Relaxed structures: InGaAl3Sb5

The amount of Sn in InGaAl3Sb5 was varied, by putting it in place of one Sb atom (next to 3 Al and 1 In) in cells of 20 and 10 atoms. In each cell the atoms and the lattice relaxed.

Sn substituting for Sb (next to 3 Al and 1 In) in InGaAl3Sb5 (Cm), 10% Sn, relaxed in r2SCAN (VASP):
20
Lattice="-1.6851 4.4164 5.9934 1.7138 4.4277 -5.9936 -9.7985 -2.2427 -5.9946" pbc="T T T"
Sb -7.234 2.19 -6.913
Ga -9.728 2.169 -5.977
Sb -3.005 2.242 -5.546
Al -5.568 2.183 -4.791
Al -5.574 6.62 -4.792
Sb -10.177 4.391 -4.538
Al -1.2 2.213 -3.576
Al -1.215 6.628 -3.566
Sn -6.09 -0.017 -3.397
Sb -6.036 4.402 -3.363
Al -8.555 -0.041 -2.43
Al -8.535 4.394 -2.404
Sb -1.565 4.417 -2.088
In -4.281 -0.006 -1.289
In -4.246 4.411 -1.175
Sb -8.927 2.17 -0.934
Ga -11.422 2.175 0.011
Sb -4.719 2.169 0.451
Sb -0.428 2.204 1.46
Sb -3.252 4.421 3.9

Sn substituting for Sb (next to 3 Al and 1 In) in InGaAl3Sb5 (Cm), 10% Sn, relaxed in PBEsol (VASP):
20
Lattice="-1.6778 4.4031 5.967 1.7075 4.4156 -5.9678 -9.7659 -2.2372 -5.9701" pbc="T T T"
Al -6.822 4.371 -8.389
Sb -7.214 2.185 -6.882
Ga -9.698 2.165 -5.949
Sb -2.992 2.241 -5.53
Al -5.547 2.175 -4.77
Al -5.554 6.6 -4.771
Sb -10.139 4.381 -4.523
Al -1.195 2.208 -3.561
Al -1.214 6.608 -3.551
Sn -6.072 -0.017 -3.384
Sb -6.01 4.388 -3.346
Al -8.505 4.38 -2.391
Sb -1.563 4.404 -2.075
In -4.263 -0.009 -1.295
In -4.231 4.396 -1.166
Sb -8.898 2.16 -0.931
Ga -11.38 2.17 0.011
Sb -4.702 2.155 0.44
Sb -0.429 2.2 1.45
Sb -3.238 4.408 3.885

Sn substituting for Sb (next to 3 Al and 1 In) in InGaAl3Sb5 (Cm), 10% Sn, relaxed in HSE06 (VASP):
20
Lattice="-1.7 4.3865 6.0255 1.7031 4.3865 -6.0248 -9.7985 -2.1969 -6.0248" pbc="T T T"
Sb -7.245 2.199 -6.953
Ga -9.745 2.184 -6.014
Sb -3.011 2.223 -5.558
Al -5.583 2.183 -4.841
Sb -10.201 4.384 -4.547
Al -1.21 2.19 -3.589
Al -1.234 6.584 -3.59
Sn -6.091 -0.004 -3.39
Sb -6.055 4.385 -3.373
Al -8.569 -0.004 -2.454
Al -8.559 4.382 -2.421
Sb -1.578 4.387 -2.096
In -4.276 0 -1.3
In -4.259 4.386 -1.193
Sb -8.943 2.176 -0.932
Ga -11.434 2.196 0.016
Sb -4.724 2.16 0.46
Al -7.291 2.202 1.183
Sb -0.439 2.192 1.475
Sb -3.261 4.387 3.938

Sn substituting for Sb (next to 3 Al and 1 In) in InGaAl3Sb5 (Cm), 20% Sn, relaxed in r2SCAN (VASP):
10
Lattice="-0.0028 -4.3598 0.001 -1.6987 -0.0026 6.0631 -9.8373 2.175 -6.0789" pbc="T T T"
Sn -6.104 -0.006 -3.398
Al -8.606 -0.008 -2.474
In -4.297 0.004 -1.28
Sb -8.988 -2.19 -0.951
Ga -11.485 -2.191 0.004
Sb -4.71 -2.178 0.468
Al -7.296 -2.184 1.142
Sb -0.428 -2.182 1.491
Al -2.935 -2.182 2.459
Sb -3.269 -0.002 3.979

Sn substituting for Sb (next to 3 Al and 1 In) in InGaAl3Sb5 (Cm), 20% Sn, relaxed in PBEsol (VASP):
10
Lattice="-0.0042 -4.3383 0.0011 -1.6941 -0.0032 6.0437 -9.8029 2.1612 -6.0576" pbc="T T T"
Sn -6.082 -0.01 -3.386
Al -8.576 -0.013 -2.464
In -4.282 0.004 -1.28
Sb -8.961 -2.183 -0.942
Ga -11.445 -2.18 0.007
Sb -4.694 -2.168 0.46
Al -7.273 -2.179 1.143
Sb -0.428 -2.169 1.486
Al -2.928 -2.171 2.449
Sb -3.263 -0.002 3.976
